Relaxed structures: Hf2GeSiO8

One point defect at a time was put into Hf2GeSiO8: O vacancy (next to 1 Ge); Hf vacancy (site 2 of 2). The perfect cell has 24 atoms. Its lattice was held, and the atoms relaxed.

A neutral O vacancy (next to 1 Ge) in Hf2GeSiO8 (I-4), 24-atom cell, relaxed in PBEsol (Quantum ESPRESSO):
23
Lattice="-2.3941 2.3941 5.2206 2.3941 -2.3941 5.2206 4.7882 4.7882 0" pbc="T T T"
O 1.213 1.581 1.812
O 3.548 3.178 1.776
Si 4.775 2.432 2.606
Hf 2.448 0.022 2.684
O -0.793 1.185 3.447
O 4.005 1.209 3.429
O 0.782 3.605 3.418
O 5.564 3.681 3.357
O 3.198 3.711 4.345
O 1.592 1.076 4.38
Hf 4.782 0.027 5.201
Ge 2.368 2.419 5.228
Hf 4.861 4.689 5.191
Ge -2.163 2.222 5.408
O 5.862 3.163 6.034
O 3.68 1.606 6.093
O 0.977 3.144 6.059
O 3.573 4.099 6.926
O 1.129 0.782 7.002
Si 2.378 -0.003 7.822
Hf 4.77 2.438 7.831
O 3.959 3.482 9.541
O 0.802 1.339 9.619

A neutral Hf vacancy (site 2 of 2) in Hf2GeSiO8 (I-4), 24-atom cell, spin-polarized, relaxed in PBEsol (Quantum ESPRESSO):
23
Lattice="-2.3941 2.3941 5.2206 2.3941 -2.3941 5.2206 4.7882 4.7882 0" pbc="T T T"
Hf 2.323 2.325 0.057
O 1.074 1.597 1.626
O 3.343 3.163 1.858
Hf 2.394 4.788 2.642
O -0.81 1.216 3.47
O 4.293 1.309 3.498
O 5.284 3.479 3.498
O 0.81 3.572 3.47
O 1.544 1.192 4.371
O 3.276 3.748 4.375
Ge 2.428 2.403 5.238
Ge 7.148 2.385 5.238
Hf 0.071 0.069 5.278
O 3.751 1.621 6.071
O 5.825 3.167 6.071
O 1.485 3.56 6.176
O 3.303 6.017 6.176
O 1.32 0.797 6.846
O 3.84 4.019 7.078
Si 2.394 4.788 7.415
Si 2.394 0 7.824
O 0.85 1.202 9.591
O 3.906 3.434 9.596
